Magnetic moments of TbMo3Fe9 (Imm2)

The starting structure is Materials Project mp-1217868.

VASP relaxed the atoms and the lattice in PBE, with PBE PAW potentials (Fe_pv, Mo_pv, Tb_3), a 520 eV cutoff, Gaussian smearing of 0.1 eV and 6×6×6 k-points along the computed cell's own vectors. The spins are collinear and spin–orbit coupling is left out, so no moment has an orbital part. An atom's moment is the part within a sphere round it, so the atoms' moments needn't add up to the cell's. In a test, such moments on V to Ni lay typically 0.2 to 0.4 μB from measured ordered moments. In a test, a search of spin orders like the one below ended with antiparallel spins for three in four known antiferromagnets, and with parallel ones for seven in eight ferromagnets.

Computing times, on virtual CPUs of a shared server
Method | k-points | Work | Runs | Total CPU time
PBE (VASP) | 6×6×6 | 1 cell of 13 atoms, relaxed | 7 | 15 h
A total includes any relaxation, mostly from another method's geometry, and further runs for band edges, spin states, other properties or references, whose cells and meshes can differ.

The 4f electrons of Tb are frozen in the core, as in Tb³⁺, so no computed moment includes theirs. By Hund's rules the free ion has 9 μB, from spin and orbit together, and a crystal's field can lower that. The PBE formation energy is against the pure elements, each relaxed by the same method, and has no fitted corrections. In a test on known compounds, such values lay typically 0.05 eV per atom from measured enthalpies, and over 0.18 in one case of ten. It doesn't show whether the crystal is stable against other compounds.

The crystal is orthorhombic, Imm2 (No. 44), with a = 4.768 Å, b = 8.567 Å, c = 8.591 Å. These and the sites are of the conventional cell, and the computed one has 13 atoms.

Element | Site | Position | Spin moment in PBE, without the 4f electrons of Tb (μB)
Fe | 8e | 0.2483, 0.2500, 0.2497 | 1.61
Fe | 2b | 0, 1/2, 0.2825 | 1.97
Fe | 2b | 1/2, 0, 0.2199 | 2.11
Fe | 4d | 0, 0.2760, 0.4982 | 1.92
Fe | 2a | 0, 0, 0.3591 | 2.19
Mo | 2a | 0, 0, 0.6416 | −0.57
Mo | 4d | 0, 0.3577, 0.9960 | −0.36
Tb | 2a | 0, 0, 0.0096 | −0.28

Net spin moment of the 13-atom cell, without the 4f electrons of Tb: PBE gives 14.78 μB
Formation energy: PBE gives −0.012 eV/atom
Volume: PBE gives 13.50 Å³ per atom

In PBE the state given has antiparallel spins that don't cancel, and no gap or one of under 0.1 eV. Its spins started with sizes of 3 μB on Fe. The crystal was first relaxed from a start with parallel spins, and two other patterns of signs were then tried at that geometry. The first state is the one given. The nearest other had antiparallel spins that cancel, and lay 10 meV per atom of Fe above it. An order that wasn't tried may lie lower. The relaxation kept the symmetry of the atoms and their starting spins. Any distortions of under 0.02 Å were then averaged out.